Relaxed structures: TaSe2

A uniaxial stress strained TaSe2 along [11-20]. Positive strain is tensile. The atoms and the rest of the lattice relaxed, so that the only stress is the imposed one.

TaSe2 (P63/mmc), relaxed in r2SCAN+D3(BJ):
{"group": "P6_3/mmc", "cell": {"a": 3.447, "c": 12.976}, "sites": [["Se", "4f", "1/3", "2/3", 0.6221], ["Ta", "2c", "1/3", "2/3", 0.25]]}

TaSe2 (P63/mmc), -1% uniaxial strain along [11-20], relaxed in r2SCAN+D3(BJ):
{"group": "Cmcm", "cell": {"a": 3.413, "b": 5.991, "c": 12.986}, "sites": [["Se", "8f", 0, 0.3356, 0.6219], ["Ta", "4c", 0, 0.3319, 0.25]]}

TaSe2 (P63/mmc), -1% uniaxial strain along [11-20], relaxed in rVV10:
{"group": "Cmcm", "cell": {"a": 3.461, "b": 6.076, "c": 13.088}, "sites": [["Se", "8f", 0, 0.3351, 0.6203], ["Ta", "4c", 0, 0.3324, 0.25]]}

TaSe2 (P63/mmc), -2% uniaxial strain along [11-20], relaxed in r2SCAN+D3(BJ):
{"group": "Cmcm", "cell": {"a": 3.378, "b": 6.01, "c": 12.998}, "sites": [["Se", "8f", 0, 0.3369, 0.6218], ["Ta", "4c", 0, 0.3315, 0.25]]}

TaSe2 (P63/mmc), -2% uniaxial strain along [11-20], relaxed in rVV10:
{"group": "Cmcm", "cell": {"a": 3.426, "b": 6.096, "c": 13.103}, "sites": [["Se", "8f", 0, 0.3365, 0.6202], ["Ta", "4c", 0, 0.3319, 0.25]]}

TaSe2 (P63/mmc), -3% uniaxial strain along [11-20], relaxed in r2SCAN+D3(BJ):
{"group": "Cmcm", "cell": {"a": 3.344, "b": 6.028, "c": 13.009}, "sites": [["Se", "8f", 0, 0.3378, 0.6216], ["Ta", "4c", 0, 0.3314, 0.25]]}

TaSe2 (P63/mmc), -3% uniaxial strain along [11-20], relaxed in rVV10:
{"group": "Cmcm", "cell": {"a": 3.391, "b": 6.114, "c": 13.121}, "sites": [["Se", "8f", 0, 0.3374, 0.6201], ["Ta", "4c", 0, 0.3319, 0.25]]}

TaSe2 (P63/mmc), -3% uniaxial strain along [11-20], other dimensions held, relaxed in r2SCAN+D3(BJ):
{"group": "Cmcm", "cell": {"a": 3.344, "b": 5.971, "c": 12.975}, "sites": [["Se", "8f", 0, 0.3368, 0.6209], ["Ta", "4c", 0, 0.3319, 0.25]]}

TaSe2 (P63/mmc), -3% uniaxial strain along [11-20], other dimensions held, relaxed in rVV10:
{"group": "Cmcm", "cell": {"a": 3.391, "b": 6.055, "c": 13.072}, "sites": [["Se", "8f", 0, 0.3367, 0.6192], ["Ta", "4c", 0, 0.332, 0.25]]}
